Relaxed structures: TiPd

Films of TiPd with (110) faces were cut to different thicknesses. Each has the bulk's composition, and bare surfaces. Indices refer to the conventional cell of the ordered crystal (P4/mmm). On the cubic axes of the simpler crystal in which Ti and Pd aren't told apart, (110) is of the type {100}. The in-plane lattice was held at the bulk's, and all atoms relaxed.

TiPd (P4/mmm), relaxed in r2SCAN:
{"group": "P4/mmm", "cell": {"a": 2.815, "c": 3.86}, "sites": [["Pd", "1d", 0.5, 0.5, 0.5], ["Ti", "1a", 0, 0, 0]]}

TiPd (P4/mmm), relaxed in r2SCAN+rVV10:
{"group": "P4/mmm", "cell": {"a": 2.804, "c": 3.851}, "sites": [["Pd", "1d", 0.5, 0.5, 0.5], ["Ti", "1a", 0, 0, 0]]}

The (110) surface of TiPd (P4/mmm), 3.9 Å film, relaxed in r2SCAN:
4
Lattice="3.8605 0 0 0 3.9814 0 0 0 14.971" pbc="T T F"
Ti 0 1.991 6.504
Pd 1.93 0 6.607
Pd 1.93 1.991 8.364
Ti 0 0 8.467

The (110) surface of TiPd (P4/mmm), 3.9 Å film, relaxed in PBEsol:
4
Lattice="3.8479 0 0 0 3.942 0 0 0 14.971" pbc="T T F"
Ti 0 1.971 6.514
Pd 1.924 0 6.612
Pd 1.924 1.971 8.359
Ti 0 0 8.457

The (110) surface of TiPd (P4/mmm), 3.9 Å film, relaxed in r2SCAN+rVV10:
4
Lattice="3.8513 0 0 0 3.9652 0 0 0 14.971" pbc="T T F"
Ti 0 1.983 6.495
Pd 1.926 0 6.608
Pd 1.926 1.983 8.363
Ti 0 0 8.476

The (110) surface of TiPd (P4/mmm), 9.9 Å film, relaxed in r2SCAN:
10
Lattice="3.8605 0 0 0 3.9814 0 0 0 20.8841" pbc="T T F"
Ti 0 1.991 6.431
Pd 1.93 0 6.548
Ti 0 0 8.43
Pd 1.93 1.991 8.439
Pd 1.93 0 10.442
Ti 0 1.991 10.442
Pd 1.93 1.991 12.445
Ti 0 0 12.454
Pd 1.93 0 14.336
Ti 0 1.991 14.453

The (110) surface of TiPd (P4/mmm), 9.9 Å film, relaxed in PBEsol:
10
Lattice="3.8479 0 0 0 3.942 0 0 0 20.8841" pbc="T T F"
Ti 0 1.971 6.492
Pd 1.924 0 6.578
Ti 0 0 8.458
Pd 1.924 1.971 8.455
Pd 1.924 0 10.442
Ti 0 1.971 10.442
Ti 0 0 12.426
Pd 1.924 1.971 12.43
Pd 1.924 0 14.306
Ti 0 1.971 14.392

The (110) surface of TiPd (P4/mmm), 9.9 Å film, relaxed in r2SCAN+rVV10:
10
Lattice="3.8513 0 0 0 3.9652 0 0 0 20.8841" pbc="T T F"
Ti 0 1.983 6.416
Pd 1.926 0 6.559
Ti 0 0 8.436
Pd 1.926 1.983 8.448
Pd 1.926 0 10.442
Ti 0 1.983 10.442
Ti 0 0 12.448
Pd 1.926 1.983 12.436
Pd 1.926 0 14.326
Ti 0 1.983 14.468

The (110) surface of TiPd (P4/mmm), 15.8 Å film, relaxed in r2SCAN:
16
Lattice="3.8605 0 0 0 3.9814 0 0 0 26.7971" pbc="T T F"
Ti 0 1.991 6.379
Pd 1.93 0 6.522
Ti 0 0 8.403
Pd 1.93 1.991 8.409
Pd 1.93 0 10.41
Ti 0 1.991 10.395
Ti 0 0 12.399
Pd 1.93 1.991 12.401
Pd 1.93 0 14.396
Ti 0 1.991 14.399
Ti 0 0 16.403
Pd 1.93 1.991 16.387
Pd 1.93 0 18.388
Ti 0 1.991 18.395
Pd 1.93 1.991 20.275
Ti 0 0 20.418

The (110) surface of TiPd (P4/mmm), 15.8 Å film, relaxed in PBEsol:
16
Lattice="3.8479 0 0 0 3.942 0 0 0 26.7971" pbc="T T F"
Ti 0 1.971 6.475
Pd 1.924 0 6.581
Ti 0 0 8.458
Pd 1.924 1.971 8.455
Pd 1.924 0 10.439
Ti 0 1.971 10.424
Ti 0 0 12.41
Pd 1.924 1.971 12.411
Pd 1.924 0 14.386
Ti 0 1.971 14.387
Ti 0 0 16.373
Pd 1.924 1.971 16.358
Pd 1.924 0 18.342
Ti 0 1.971 18.339
Pd 1.924 1.971 20.217
Ti 0 0 20.322

The (110) surface of TiPd (P4/mmm), 15.8 Å film, relaxed in r2SCAN+rVV10:
16
Lattice="3.8513 0 0 0 3.9652 0 0 0 26.7971" pbc="T T F"
Ti 0 1.983 6.383
Pd 1.926 0 6.545
Ti 0 0 8.421
Pd 1.926 1.983 8.429
Pd 1.926 0 10.42
Ti 0 1.983 10.407
Ti 0 0 12.402
Pd 1.926 1.983 12.405
Pd 1.926 0 14.393
Ti 0 1.983 14.396
Ti 0 0 16.39
Pd 1.926 1.983 16.377
Pd 1.926 0 18.369
Ti 0 1.983 18.376
Pd 1.926 1.983 20.253
Ti 0 0 20.414

The (110) surface of TiPd (P4/mmm), 21.7 Å film, relaxed in r2SCAN:
22
Lattice="3.8605 0 0 0 3.9814 0 0 0 32.7102" pbc="T T F"
Ti 0 1.991 6.35
Pd 1.93 0 6.49
Ti 0 0 8.369
Pd 1.93 1.991 8.377
Pd 1.93 0 10.382
Ti 0 1.991 10.361
Ti 0 0 12.367
Pd 1.93 1.991 12.371
Pd 1.93 0 14.364
Ti 0 1.991 14.366
Ti 0 0 16.355
Pd 1.93 1.991 16.355
Pd 1.93 0 18.346
Ti 0 1.991 18.344
Ti 0 0 20.343
Pd 1.93 1.991 20.339
Pd 1.93 0 22.329
Ti 0 1.991 22.349
Ti 0 0 24.341
Pd 1.93 1.991 24.334
Pd 1.93 0 26.22
Ti 0 1.991 26.36

The (110) surface of TiPd (P4/mmm), 21.7 Å film, relaxed in PBEsol:
22
Lattice="3.8479 0 0 0 3.942 0 0 0 32.7102" pbc="T T F"
Ti 0 1.971 6.477
Pd 1.924 0 6.58
Ti 0 0 8.456
Pd 1.924 1.971 8.454
Pd 1.924 0 10.44
Ti 0 1.971 10.423
Ti 0 0 12.409
Pd 1.924 1.971 12.41
Pd 1.924 0 14.384
Ti 0 1.971 14.385
Ti 0 0 16.355
Pd 1.924 1.971 16.355
Pd 1.924 0 18.326
Ti 0 1.971 18.325
Ti 0 0 20.301
Pd 1.924 1.971 20.3
Pd 1.924 0 22.27
Ti 0 1.971 22.287
Ti 0 0 24.254
Pd 1.924 1.971 24.256
Pd 1.924 0 26.13
Ti 0 1.971 26.233

The (110) surface of TiPd (P4/mmm), 21.7 Å film, relaxed in r2SCAN+rVV10:
22
Lattice="3.8513 0 0 0 3.9652 0 0 0 32.7102" pbc="T T F"
Ti 0 1.983 6.365
Pd 1.926 0 6.525
Ti 0 0 8.399
Pd 1.926 1.983 8.409
Pd 1.926 0 10.404
Ti 0 1.983 10.386
Ti 0 0 12.383
Pd 1.926 1.983 12.387
Pd 1.926 0 14.372
Ti 0 1.983 14.375
Ti 0 0 16.355
Pd 1.926 1.983 16.355
Pd 1.926 0 18.338
Ti 0 1.983 18.335
Ti 0 0 20.327
Pd 1.926 1.983 20.323
Pd 1.926 0 22.306
Ti 0 1.983 22.325
Ti 0 0 24.311
Pd 1.926 1.983 24.301
Pd 1.926 0 26.185
Ti 0 1.983 26.345
